Relaxed structures: ZrS3

Biaxial strain was applied to ZrS3 in the (001) plane. Positive strain is tensile. The atoms and the rest of the lattice relaxed, so that the only stress is the imposed one.

ZrS3 (P21/m), -2% biaxial strain in the (001) plane, relaxed in r2SCAN+D3(BJ) (our DFT code):
{"group": "P2_1/m", "cell": {"a": 5.034, "b": 3.561, "c": 9.094, "beta": 97.15}, "sites": [["S", "2e", 0.1222, 0.25, 0.8332], ["S", "2e", 0.2377, 0.25, 0.4462], ["S", "2e", 0.4679, 0.75, 0.17], ["Zr", "2e", 0.2849, 0.75, 0.6559]]}

ZrS3 (P21/m), -2% biaxial strain in the (001) plane, relaxed in rVV10 (our DFT code):
{"group": "P2_1/m", "cell": {"a": 5.083, "b": 3.599, "c": 9.167, "beta": 96.72}, "sites": [["S", "2e", 0.1175, 0.25, 0.8352], ["S", "2e", 0.2384, 0.25, 0.4465], ["S", "2e", 0.47, 0.75, 0.1692], ["Zr", "2e", 0.283, 0.75, 0.6569]]}

ZrS3 (P21/m), -2% biaxial strain in the (001) plane, relaxed in LDA (CP2K):
{"group": "P2_1/m", "cell": {"a": 4.933, "b": 3.494, "c": 8.879, "beta": 96.83}, "sites": [["S", "2e", 0.1168, 0.25, 0.8379], ["S", "2e", 0.2379, 0.25, 0.4444], ["S", "2e", 0.4646, 0.75, 0.1674], ["Zr", "2e", 0.2837, 0.75, 0.6579]]}

ZrS3 (P21/m), -1% biaxial strain in the (001) plane, relaxed in r2SCAN+D3(BJ) (our DFT code):
{"group": "P2_1/m", "cell": {"a": 5.085, "b": 3.597, "c": 9.044, "beta": 97.2}, "sites": [["S", "2e", 0.1235, 0.25, 0.8327], ["S", "2e", 0.2377, 0.25, 0.4459], ["S", "2e", 0.4708, 0.75, 0.1707], ["Zr", "2e", 0.2845, 0.75, 0.6554]]}

ZrS3 (P21/m), -1% biaxial strain in the (001) plane, relaxed in rVV10 (our DFT code):
{"group": "P2_1/m", "cell": {"a": 5.135, "b": 3.636, "c": 9.111, "beta": 96.79}, "sites": [["S", "2e", 0.1191, 0.25, 0.8348], ["S", "2e", 0.2384, 0.25, 0.4461], ["S", "2e", 0.4727, 0.75, 0.1697], ["Zr", "2e", 0.2827, 0.75, 0.6565]]}

ZrS3 (P21/m), -1% biaxial strain in the (001) plane, relaxed in LDA (CP2K):
{"group": "P2_1/m", "cell": {"a": 4.984, "b": 3.53, "c": 8.829, "beta": 96.89}, "sites": [["S", "2e", 0.1181, 0.25, 0.837], ["S", "2e", 0.2379, 0.25, 0.444], ["S", "2e", 0.4678, 0.75, 0.168], ["Zr", "2e", 0.2834, 0.75, 0.6573]]}

ZrS3 (P21/m), +1% biaxial strain in the (001) plane, relaxed in r2SCAN+D3(BJ) (our DFT code):
{"group": "P2_1/m", "cell": {"a": 5.188, "b": 3.67, "c": 8.941, "beta": 97.3}, "sites": [["S", "2e", 0.1263, 0.25, 0.8319], ["S", "2e", 0.2377, 0.25, 0.4453], ["S", "2e", 0.4764, 0.75, 0.172], ["Zr", "2e", 0.2835, 0.75, 0.6545]]}

ZrS3 (P21/m), +1% biaxial strain in the (001) plane, relaxed in rVV10 (our DFT code):
{"group": "P2_1/m", "cell": {"a": 5.238, "b": 3.71, "c": 8.996, "beta": 96.9}, "sites": [["S", "2e", 0.1222, 0.25, 0.8343], ["S", "2e", 0.2382, 0.25, 0.4454], ["S", "2e", 0.4781, 0.75, 0.1708], ["Zr", "2e", 0.2819, 0.75, 0.6557]]}

ZrS3 (P21/m), +1% biaxial strain in the (001) plane, relaxed in LDA (CP2K):
{"group": "P2_1/m", "cell": {"a": 5.084, "b": 3.601, "c": 8.726, "beta": 96.97}, "sites": [["S", "2e", 0.1205, 0.25, 0.8357], ["S", "2e", 0.2378, 0.25, 0.4431], ["S", "2e", 0.4742, 0.75, 0.1692], ["Zr", "2e", 0.2825, 0.75, 0.6563]]}

ZrS3 (P21/m), +2% biaxial strain in the (001) plane, relaxed in r2SCAN+D3(BJ) (our DFT code):
{"group": "P2_1/m", "cell": {"a": 5.239, "b": 3.706, "c": 8.888, "beta": 97.39}, "sites": [["S", "2e", 0.1282, 0.25, 0.8315], ["S", "2e", 0.2376, 0.25, 0.445], ["S", "2e", 0.4785, 0.75, 0.1726], ["Zr", "2e", 0.2834, 0.75, 0.6541]]}

ZrS3 (P21/m), +2% biaxial strain in the (001) plane, relaxed in rVV10 (our DFT code):
{"group": "P2_1/m", "cell": {"a": 5.29, "b": 3.746, "c": 8.937, "beta": 96.94}, "sites": [["S", "2e", 0.1236, 0.25, 0.8342], ["S", "2e", 0.2382, 0.25, 0.445], ["S", "2e", 0.4809, 0.75, 0.1712], ["Zr", "2e", 0.2814, 0.75, 0.6553]]}

ZrS3 (P21/m), +2% biaxial strain in the (001) plane, relaxed in LDA (CP2K):
{"group": "P2_1/m", "cell": {"a": 5.135, "b": 3.637, "c": 8.673, "beta": 97.06}, "sites": [["S", "2e", 0.1223, 0.25, 0.8353], ["S", "2e", 0.2377, 0.25, 0.4427], ["S", "2e", 0.4767, 0.75, 0.1697], ["Zr", "2e", 0.2823, 0.75, 0.6558]]}

ZrS3 (P21/m), +2% biaxial strain in the (001) plane, other dimensions held, relaxed in r2SCAN+D3(BJ) (our DFT code):
{"group": "P2_1/m", "cell": {"a": 5.239, "b": 3.706, "c": 8.995, "beta": 97.39}, "sites": [["S", "2e", 0.1275, 0.25, 0.828], ["S", "2e", 0.2377, 0.25, 0.4459], ["S", "2e", 0.4789, 0.75, 0.1749], ["Zr", "2e", 0.2837, 0.75, 0.6528]]}

ZrS3 (P21/m), +2% biaxial strain in the (001) plane, other dimensions held, relaxed in rVV10 (our DFT code):
{"group": "P2_1/m", "cell": {"a": 5.29, "b": 3.746, "c": 9.057, "beta": 96.99}, "sites": [["S", "2e", 0.123, 0.25, 0.8302], ["S", "2e", 0.2384, 0.25, 0.446], ["S", "2e", 0.481, 0.75, 0.1735], ["Zr", "2e", 0.2819, 0.75, 0.6539]]}

ZrS3 (P21/m), +2% biaxial strain in the (001) plane, other dimensions held, relaxed in LDA (CP2K):
{"group": "P2_1/m", "cell": {"a": 5.135, "b": 3.637, "c": 8.781, "beta": 97.1}, "sites": [["S", "2e", 0.1214, 0.25, 0.8313], ["S", "2e", 0.2378, 0.25, 0.4436], ["S", "2e", 0.477, 0.75, 0.1718], ["Zr", "2e", 0.2827, 0.75, 0.6545]]}
